Orthorhombic HfW3C2N2 from first principles

This crystal was built from HfTi3C2N2 (Pmm2; itself made from TiN by substitution) by replacing Ti by W.

Structure relaxed by PBEsol in the program VASP. Relaxed separately: the machine-learned potential PET-OMat-S.

Computing times, on virtual CPUs of a shared server
Method | k-points | One run
PBEsol (VASP) | 12×9×6 | 3.2 min on 1 CPU
revTPSS (VASP) | 12×9×6 | 3.9 min on 2 CPUs
PET-OMat-S | n/a | under 1 s on 1 CPU
One run is the wall time to compute the 8-atom cell from scratch, at fixed geometry with those k-points, plus any analysis of its bands, orbitals and charges, which differs between methods.

A machine-learned potential finds that this structure, once disturbed, distorts and gains at least 56 meV per atom. The density of states is a broadened average over interpolated bands, and can be 20% or more from the value at the Fermi level itself. The formation energy's elemental references include diamond-cubic C.

{"space_group": "Pmm2 (No. 25)", "abc_angstrom": [3.09, 4.313, 6.365], "angles": [90, 90, 90], "sites": [["C", "1b", 0, 0.5, 0.0121], ["C", "1c", 0.5, 0, 0.7299], ["N", "1b", 0, 0.5, 0.5224], ["N", "1c", 0.5, 0, 0.2421], ["W", "1a", 0, 0, 0.9536], ["W", "1d", 0.5, 0.5, 0.7852], ["W", "1a", 0, 0, 0.4905], ["Hf", "1d", 0.5, 0.5, 0.2642]]}

At 0 K, PET-OMat-S finds it unstable, with imaginary vibration at the zone centre (down to 130i cm⁻¹).

Property | PBEsol | PET-OMat-S
Formation energy (eV/atom) | −0.380 | −0.281
Volume per atom (Å³) | 10.60 | 10.98
Density of states at E_F (states/eV per atom) | 0.45 | n/a

It has no band gap in PBEsol, and the states at the Fermi level are mainly W d.